Relaxed structures: CaYIr4

In CaYIr4, one Y atom in 4 was replaced by Sr, Tb or Lu. All runs used one cell of 24 atoms, in which the atoms and the lattice relaxed.

CaYIr4 (F-43m), relaxed in vdW-DF3-opt2 (Quantum ESPRESSO):
{"group": "F-43m", "cell": {"a": 7.529}, "sites": [["Ca", "4a", 0, 0, 0], ["Ir", "16e", 0.1251, 0.1251, 0.3749], ["Y", "4d", 0.25, 0.25, 0.75]]}

CaYIr4 (F-43m), relaxed in LDA (our DFT code):
{"group": "F-43m", "cell": {"a": 7.435}, "sites": [["Ca", "4a", 0, 0, 0], ["Ir", "16e", 0.1251, 0.1251, 0.3749], ["Y", "4d", 0.25, 0.25, 0.75]]}

CaYIr4 (F-43m), relaxed in r2SCAN+SOC (our DFT code):
{"group": "F-43m", "cell": {"a": 7.533}, "sites": [["Ca", "4a", 0, 0, 0], ["Ir", "16e", 0.1251, 0.1251, 0.3749], ["Y", "4d", 0.25, 0.25, 0.75]]}

CaYIr4 (F-43m), relaxed in HSE06 (our DFT code):
{"group": "F-43m", "cell": {"a": 7.512}, "sites": [["Ca", "4a", 0, 0, 0], ["Ir", "16e", 0.1251, 0.1251, 0.3749], ["Y", "4d", 0.25, 0.25, 0.75]]}

CaYIr4 (F-43m), relaxed in HISS (our DFT code):
{"group": "F-43m", "cell": {"a": 7.493}, "sites": [["Ca", "4a", 0, 0, 0], ["Ir", "16e", 0.1252, 0.1252, 0.3749], ["Y", "4d", 0.25, 0.25, 0.75]]}

Sr substituting for Y in CaYIr4 (F-43m), 1 in 4, relaxed in r2SCAN (our DFT code):
{"group": "P-43m", "cell": {"a": 7.555}, "sites": [["Ca", "4e", 0.2532, 0.2532, 0.7468], ["Ir", "4e", 0.1243, 0.1243, 0.1243], ["Ir", "12i", 0.1177, 0.3711, 0.3711], ["Sr", "1b", 0.5, 0.5, 0.5], ["Y", "3d", 0, 0, 0.5]]}

Sr substituting for Y in CaYIr4 (F-43m), 1 in 4, relaxed in PBEsol (VASP):
{"group": "P-43m", "cell": {"a": 7.514}, "sites": [["Ca", "4e", 0.2529, 0.2529, 0.7471], ["Ir", "4e", 0.1243, 0.1243, 0.1243], ["Ir", "12i", 0.1181, 0.3713, 0.3713], ["Sr", "1b", 0.5, 0.5, 0.5], ["Y", "3d", 0, 0, 0.5]]}

Sr substituting for Y in CaYIr4 (F-43m), 1 in 4, relaxed in vdW-DF3-opt2 (Quantum ESPRESSO):
{"group": "P-43m", "cell": {"a": 7.552}, "sites": [["Ca", "4e", 0.2528, 0.2528, 0.7472], ["Ir", "4e", 0.1243, 0.1243, 0.1243], ["Ir", "12i", 0.1184, 0.3715, 0.3715], ["Sr", "1b", 0.5, 0.5, 0.5], ["Y", "3d", 0, 0, 0.5]]}

Sr substituting for Y in CaYIr4 (F-43m), 1 in 4, relaxed in LDA (our DFT code):
{"group": "P-43m", "cell": {"a": 7.455}, "sites": [["Ca", "4e", 0.253, 0.253, 0.747], ["Ir", "4e", 0.1243, 0.1243, 0.1243], ["Ir", "12i", 0.1185, 0.3715, 0.3715], ["Sr", "1b", 0.5, 0.5, 0.5], ["Y", "3d", 0, 0, 0.5]]}

Sr substituting for Y in CaYIr4 (F-43m), 1 in 4, relaxed in r2SCAN+SOC (our DFT code):
{"group": "P-43m", "cell": {"a": 7.558}, "sites": [["Ca", "4e", 0.2532, 0.2532, 0.7468], ["Ir", "4e", 0.1244, 0.1244, 0.1244], ["Ir", "12i", 0.117, 0.3709, 0.3709], ["Sr", "1b", 0.5, 0.5, 0.5], ["Y", "3d", 0, 0, 0.5]]}

Sr substituting for Y in CaYIr4 (F-43m), 1 in 4, relaxed in HSE06 (our DFT code):
{"group": "P-43m", "cell": {"a": 7.535}, "sites": [["Ca", "4e", 0.2534, 0.2534, 0.7466], ["Ir", "4e", 0.1244, 0.1244, 0.1244], ["Ir", "12i", 0.1177, 0.3711, 0.3711], ["Sr", "1b", 0.5, 0.5, 0.5], ["Y", "3d", 0, 0, 0.5]]}

Sr substituting for Y in CaYIr4 (F-43m), 1 in 4, relaxed in HISS (our DFT code):
{"group": "P-43m", "cell": {"a": 7.516}, "sites": [["Ca", "4e", 0.2536, 0.2536, 0.7464], ["Ir", "4e", 0.1244, 0.1244, 0.1244], ["Ir", "12i", 0.1174, 0.371, 0.371], ["Sr", "1b", 0.5, 0.5, 0.5], ["Y", "3d", 0, 0, 0.5]]}

Lu substituting for Y in CaYIr4 (F-43m), 1 in 4, relaxed in r2SCAN (our DFT code):
{"group": "P-43m", "cell": {"a": 7.522}, "sites": [["Ca", "4e", 0.2499, 0.2499, 0.7501], ["Ir", "4e", 0.1248, 0.1248, 0.1248], ["Ir", "12i", 0.1277, 0.3765, 0.3765], ["Lu", "1b", 0.5, 0.5, 0.5], ["Y", "3d", 0, 0, 0.5]]}

Lu substituting for Y in CaYIr4 (F-43m), 1 in 4, relaxed in PBEsol (VASP):
{"group": "P-43m", "cell": {"a": 7.486}, "sites": [["Ca", "4e", 0.25, 0.25, 0.75], ["Ir", "4e", 0.1249, 0.1249, 0.1249], ["Ir", "12i", 0.127, 0.3761, 0.3761], ["Lu", "1b", 0.5, 0.5, 0.5], ["Y", "3d", 0, 0, 0.5]]}

Lu substituting for Y in CaYIr4 (F-43m), 1 in 4, relaxed in LDA (our DFT code):
{"group": "P-43m", "cell": {"a": 7.426}, "sites": [["Ca", "4e", 0.2499, 0.2499, 0.7501], ["Ir", "4e", 0.1249, 0.1249, 0.1249], ["Ir", "12i", 0.1275, 0.3763, 0.3763], ["Lu", "1b", 0.5, 0.5, 0.5], ["Y", "3d", 0, 0, 0.5]]}

Lu substituting for Y in CaYIr4 (F-43m), 1 in 4, relaxed in r2SCAN+SOC (our DFT code):
{"group": "P-43m", "cell": {"a": 7.524}, "sites": [["Ca", "4e", 0.2497, 0.2497, 0.7502], ["Ir", "4e", 0.1247, 0.1247, 0.1247], ["Ir", "12i", 0.1285, 0.3768, 0.3768], ["Lu", "1b", 0.5, 0.5, 0.5], ["Y", "3d", 0, 0, 0.5]]}

Lu substituting for Y in CaYIr4 (F-43m), 1 in 4, relaxed in HSE06 (our DFT code):
{"group": "P-43m", "cell": {"a": 7.504}, "sites": [["Ca", "4e", 0.2499, 0.2499, 0.7501], ["Ir", "4e", 0.1248, 0.1248, 0.1248], ["Ir", "12i", 0.1272, 0.3762, 0.3762], ["Lu", "1b", 0.5, 0.5, 0.5], ["Y", "3d", 0, 0, 0.5]]}

Lu substituting for Y in CaYIr4 (F-43m), 1 in 4, relaxed in HISS (our DFT code):
{"group": "P-43m", "cell": {"a": 7.485}, "sites": [["Ca", "4e", 0.2497, 0.2497, 0.7503], ["Ir", "4e", 0.1247, 0.1247, 0.1247], ["Ir", "12i", 0.1279, 0.3765, 0.3765], ["Lu", "1b", 0.5, 0.5, 0.5], ["Y", "3d", 0, 0, 0.5]]}
